Relaxed structures: HfTi2MoC2N2

The Hf and Ti atoms of HfTi2MoC2N2 were arranged in different patterns on the sites that they share. All patterns used one cell of 16 atoms with 6 of these sites, and the atoms and the lattice relaxed.

HfTi2MoC2N2 (P1), relaxed in PBEsol (GPAW):
16
Lattice="-2.1704 2.1625 -4.3738 2.1752 -2.1692 -4.3795 -4.3513 -4.3274 -0.0009" pbc="T T T"
Ti -2.167 -2.162 -8.735
C -2.123 -2.161 -6.565
Mo -2.14 -4.304 -6.482
N 0.003 -0.042 -6.525
Mo -2.194 -0.024 -6.434
C -2.173 -4.283 -4.393
N -4.314 -2.162 -4.397
Ti -2.147 -2.164 -4.432
N -0.041 -2.173 -4.436
Hf 2.152 -2.174 -4.381
Ti -0.01 -0.017 -4.379
C -2.175 -0.054 -4.334
Ti -2.177 -0.039 -2.274
Hf -2.173 -4.305 -2.216
N -2.168 -2.12 -2.194
C -0.047 -0.002 -2.235

HfTi2MoC2N2 (C2), C2 order, relaxed in PBEsol (GPAW):
{"group": "C2", "cell": {"a": 6.132, "b": 8.743, "c": 6.14, "beta": 90.36}, "sites": [["C", "2a", 0, 0.7447, 0], ["C", "2b", 0, 0.2553, 0.5], ["C", "4c", 0.2388, 0.5053, 0.7498], ["Hf", "2a", 0, 0.9999, 0], ["Hf", "2b", 0, 0.9988, 0.5], ["Mo", "4c", 0.2451, 0.2631, 0.7505], ["N", "2a", 0, 0.255, 0], ["N", "2b", 0, 0.7448, 0.5], ["N", "4c", 0.242, 0.4933, 0.2497], ["Ti", "2a", 0, 0.4993, 0], ["Ti", "2b", 0, 0.497, 0.5], ["Ti", "4c", 0.2442, 0.7408, 0.749]]}
